Computed properties of Pd3Pt3Ag4 (P2/m)

Pd3Pt3Ag4 was modelled from Pd3Ag2 (R-3m) by replacing 50% of the Pd by Pt in an ordered pattern.

We optimised the atoms and lattice with plane-wave r2SCAN, keeping the symmetry. For comparison we relaxed it with the hybrid HSE06, PBEsol and the machine-learned potential PET-MAD-S 1.6.

Computing times, on virtual CPUs of a shared Intel Xeon server
Method | k-points | One run
r2SCAN | 11×6×3 | 2.4 min on 2 CPUs
PBEsol | 11×6×3 | 3.6 min on 1 CPU
r2SCAN+rVV10 | 11×6×3 | 2.5 min on 1 CPU
HSE06 | 10×6×3 | 2.1 min on 8 CPUs
PET-MAD-S 1.6 | n/a | under 1 s on 1 CPU
One run is the wall time to compute the 10-atom cell from scratch, at fixed geometry with those k-points, plus any analysis of its bands, orbitals and charges, which differs between methods.

HSE06 tends to make a metal's bands too wide and its moments too large, so a GGA is often nearer to measurement. The density of states is a broadened average over interpolated bands, and can be 20% or more from the value at the Fermi level itself.

The crystal is monoclinic, P2/m (No. 10), with a = 4.842 Å, b = 2.801 Å, c = 11.756 Å, β = 98.0°. Its sites are Pt 1a (0, 0, 0), 2m (0.392, 0, 0.1926); Pd 1e (1/2, 1/2, 0), 2n (0.107, 1/2, 0.8023); Ag 2m (0.203, 0, 0.6030), 2n (0.298, 1/2, 0.3950).

At 0 K, r2SCAN finds no imaginary vibration at the zone centre. Its r2SCAN energy of mixing from Pd3Ag2 and Pt3Ag2 in the R-3m structure is −15 meV/atom.

Property | Method and value
Formation energy (eV/atom) | r2SCAN gives −0.034, HSE06 gives −0.042, PBEsol gives −0.022, PET-MAD-S 1.6 gives −0.034
Volume per atom (Å³) | r2SCAN gives 15.79, HSE06 gives 15.86, PBEsol gives 15.37, PET-MAD-S 1.6 gives 15.89
Bulk modulus (GPa) | PBEsol gives 187, PET-MAD-S 1.6 gives 145
Density of states within 0.4 eV of E_F (states/eV per atom) | r2SCAN gives 0.87, HSE06 gives 0.57, PBEsol gives 0.93
Shear modulus (GPa) | PBEsol gives 60, PET-MAD-S 1.6 gives 44
Debye temperature from elasticity (K) | PBEsol gives 274, PET-MAD-S 1.6 gives 237

It has no band gap in r2SCAN, and the states at the Fermi level are mainly Pt d and Pd d. It has none in HSE06 either.